Relaxed structures: YbMn2Sb2

Biaxial strain was applied to YbMn2Sb2 in the (0001) plane. Positive strain is tensile. The atoms and the rest of the lattice relaxed, so that the only stress is the imposed one.

YbMn2Sb2 (P-3m1), spin-polarized, relaxed in r2SCAN+rVV10 (VASP):
{"group": "P-3m1", "cell": {"a": 4.49, "c": 7.326}, "sites": [["Mn", "2d", "1/3", "2/3", 0.6207], ["Sb", "2d", "1/3", "2/3", 0.2502], ["Yb", "1a", 0, 0, 0]]}

YbMn2Sb2 (P-3m1), -1% biaxial strain in the (0001) plane, spin-polarized, relaxed in PBEsol (VASP):
{"group": "P-3m1", "cell": {"a": 4.303, "c": 7.323}, "sites": [["Mn", "2d", "1/3", "2/3", 0.609], ["Sb", "2d", "1/3", "2/3", 0.255], ["Yb", "1a", 0, 0, 0]]}

YbMn2Sb2 (P-3m1), -1% biaxial strain in the (0001) plane, spin-polarized, relaxed in r2SCAN+rVV10 (VASP):
{"group": "P-3m1", "cell": {"a": 4.445, "c": 7.381}, "sites": [["Mn", "2d", "1/3", "2/3", 0.6176], ["Sb", "2d", "1/3", "2/3", 0.2503], ["Yb", "1a", 0, 0, 0]]}

YbMn2Sb2 (P-3m1), -2% biaxial strain in the (0001) plane, spin-polarized, relaxed in PBEsol (VASP):
{"group": "P-3m1", "cell": {"a": 4.26, "c": 7.4}, "sites": [["Mn", "2d", "1/3", "2/3", 0.6048], ["Sb", "2d", "1/3", "2/3", 0.2553], ["Yb", "1a", 0, 0, 0]]}

YbMn2Sb2 (P-3m1), -2% biaxial strain in the (0001) plane, spin-polarized, relaxed in r2SCAN+rVV10 (VASP):
{"group": "P-3m1", "cell": {"a": 4.4, "c": 7.437}, "sites": [["Mn", "2d", "1/3", "2/3", 0.6144], ["Sb", "2d", "1/3", "2/3", 0.2505], ["Yb", "1a", 0, 0, 0]]}

YbMn2Sb2 (P-3m1), -3% biaxial strain in the (0001) plane, spin-polarized, relaxed in PBEsol (VASP):
{"group": "P-3m1", "cell": {"a": 4.216, "c": 7.475}, "sites": [["Mn", "2d", "1/3", "2/3", 0.601], ["Sb", "2d", "1/3", "2/3", 0.2556], ["Yb", "1a", 0, 0, 0]]}

YbMn2Sb2 (P-3m1), -3% biaxial strain in the (0001) plane, spin-polarized, relaxed in r2SCAN+rVV10 (VASP):
{"group": "P-3m1", "cell": {"a": 4.355, "c": 7.495}, "sites": [["Mn", "2d", "1/3", "2/3", 0.6113], ["Sb", "2d", "1/3", "2/3", 0.2506], ["Yb", "1a", 0, 0, 0]]}

YbMn2Sb2 (P-3m1), -3% biaxial strain in the (0001) plane, other dimensions held, spin-polarized, relaxed in PBEsol (VASP):
{"group": "P-3m1", "cell": {"a": 4.216, "c": 7.256}, "sites": [["Mn", "2d", "1/3", "2/3", 0.6061], ["Sb", "2d", "1/3", "2/3", 0.2533], ["Yb", "1a", 0, 0, 0]]}

YbMn2Sb2 (P-3m1), -3% biaxial strain in the (0001) plane, other dimensions held, spin-polarized, relaxed in r2SCAN+rVV10 (VASP):
{"group": "P-3m1", "cell": {"a": 4.355, "c": 7.326}, "sites": [["Mn", "2d", "1/3", "2/3", 0.6145], ["Sb", "2d", "1/3", "2/3", 0.2487], ["Yb", "1a", 0, 0, 0]]}
